Relaxed structures: BiAlO3

In BiAlO3, every Al atom was replaced by Ga or In. Each began in the structure of BiAlO3, and the atoms and the lattice relaxed within its symmetry.

BiAlO3 (R3c), relaxed in LDA (ABINIT):
{"group": "R3c", "cell": {"a": 5.304, "c": 13.061}, "sites": [["Al", "6a", 0, 0, 0.2789], ["Bi", "6a", 0, 0, 0.0096], ["O", "18b", 0.0096, 0.4597, 0.0384]]}

BiGaO3 (R3c), relaxed in LDA (ABINIT):
{"group": "R3c", "cell": {"a": 5.462, "c": 13.465}, "sites": [["Bi", "6a", 0, 0, 0.0032], ["Ga", "6a", 0, 0, 0.2754], ["O", "18b", 0.0168, 0.444, 0.0417]]}

BiInO3 (R3c), relaxed in LDA (ABINIT):
{"group": "R3c", "cell": {"a": 5.781, "c": 14.352}, "sites": [["Bi", "6a", 0, 0, 0.4938], ["In", "6a", 0, 0, 0.2723], ["O", "18b", 0.0338, 0.4183, 0.0458]]}

BiGaO3 (R3c), held on the lattice of BiAlO3, relaxed in r2SCAN (VASP):
{"group": "R3c", "cell": {"a": 5.369, "c": 13.325}, "sites": [["Bi", "6a", 0, 0, 0.4931], ["Ga", "6a", 0, 0, 0.2234], ["O", "18b", 0.1116, 0.349, 0.2933]]}

BiGaO3 (R3c), held on the lattice of BiAlO3, relaxed in PBEsol (VASP):
{"group": "R3c", "cell": {"a": 5.362, "c": 13.248}, "sites": [["Bi", "6a", 0, 0, 0.4913], ["Ga", "6a", 0, 0, 0.2239], ["O", "18b", 0.1094, 0.3491, 0.2937]]}

BiGaO3 (R3c), held on the lattice of BiAlO3, relaxed in LDA (ABINIT):
{"group": "R3c", "cell": {"a": 5.304, "c": 13.064}, "sites": [["Bi", "6a", 0, 0, 0.4894], ["Ga", "6a", 0, 0, 0.2236], ["O", "18b", 0.111, 0.348, 0.2945]]}
